Magnetic moments of Sr4Cr2InO9 (Fmm2)

The starting structure is that of Sr4Fe2TlO9 (Fmm2), with Fe replaced by Cr, and Tl replaced by In.

VASP relaxed the atoms and the lattice in PBE+U, with PBE PAW potentials (O, Cr_pv, Sr_sv, In_d), a 520 eV cutoff, Gaussian smearing of 0.05 eV, U = 3.7 eV on Cr d and 6×6×6 k-points along the computed cell's own vectors. r2SCAN was run once at that geometry, with no U, from the same starting spins. Its potential for Cr has the 3p shell in the core. The spins are collinear and spin–orbit coupling is left out, so no moment has an orbital part. An atom's moment is the part within a sphere round it, so the atoms' moments needn't add up to the cell's. In a test, such moments on V to Ni lay typically 0.2 to 0.4 μB from measured ordered moments. In a test, a search of spin orders like the one below ended with antiparallel spins for three in four known antiferromagnets, and with parallel ones for seven in eight ferromagnets.

Computing times, on virtual CPUs of a shared Intel Xeon server
Method | k-points | Work | Runs | Total CPU time
PBE+U (VASP) | 6×6×6 | 1 cell of 16 atoms, relaxed | 5 | 5.4 h
r2SCAN (VASP) | 6×6×6 | 1 cell of 16 atoms, fixed geometry | 1 | 2.1 h
A total includes any relaxation, mostly from another method's geometry, and further runs for band edges, spin states, other properties or references, whose cells and meshes can differ.

A machine-learned potential finds that the relaxed structure, once disturbed, distorts and gains about 10 meV per atom or more. In a metal, r2SCAN tends to overstate moments. The PBE+U formation energy is against the pure elements, each relaxed by the same method but with no U on Cr. It includes the fitted corrections of Wang et al. (2021) that the Materials Project uses: −0.687 eV for each O and −1.999 eV for each Cr. In a test on known compounds, such values lay typically 0.05 eV per atom from measured enthalpies, and over 0.18 in one case of ten. It doesn't show whether the crystal is stable against other compounds.

The crystal is orthorhombic (Fmm2). Its 16-atom cell in POSCAR format:
Sr4Cr2InO9
1.0
-2.7084 0 -2.738
2.7084 0 -2.738
-2.7084 -14.9876 0
O Cr Sr In
9 2 4 1
Direct
0.082 0.9471 0.8651
0.9471 0.082 0.1349
0.6427 0.8571 0.7159
0.1412 0.3586 0.7159
0.3586 0.1412 0.2841
0.8571 0.6427 0.2841
0.2124 0.7891 0.5767
0.7891 0.2124 0.4233
0.555 0.555 0
0.1472 0.854 0.7067
0.854 0.1472 0.2933
0.5789 0.4143 0.8354
0.4143 0.5789 0.1646
0.7058 0.2953 0.5896
0.2953 0.7058 0.4104
0.9489 0.9489 0

Spin moments in μB, in the same order of atoms:
PBE+U: 0.00 0.00 −0.05 −0.05 −0.05 −0.05 −0.01 −0.01 −0.01 2.53 2.53 0.00 0.00 0.00 0.00 0.00
r2SCAN: 0.00 0.00 −0.01 −0.01 −0.01 −0.01 0.02 0.02 0.00 2.40 2.40 0.00 0.00 0.00 0.00 0.00

Net spin moment of the 16-atom cell: PBE+U gives 5.00 μB, r2SCAN gives 5.00 μB
Formation energy: PBE+U gives −2.658 eV/atom
Volume: PBE+U gives 13.89 Å³ per atom

In PBE+U the state given has parallel spins, and no gap or one of under 0.1 eV. Its spins started with sizes of 4 μB on Cr. The crystal was first relaxed from a start with parallel spins, and one other pattern of signs was then tried at that geometry. The first state is the one given. The other had antiparallel spins that cancel, and lay within 1 meV per atom of Cr of it, above or below. So small a difference leaves the true order open. The relaxation kept the symmetry of the atoms and their starting spins. Any distortions of under 0.02 Å were then averaged out.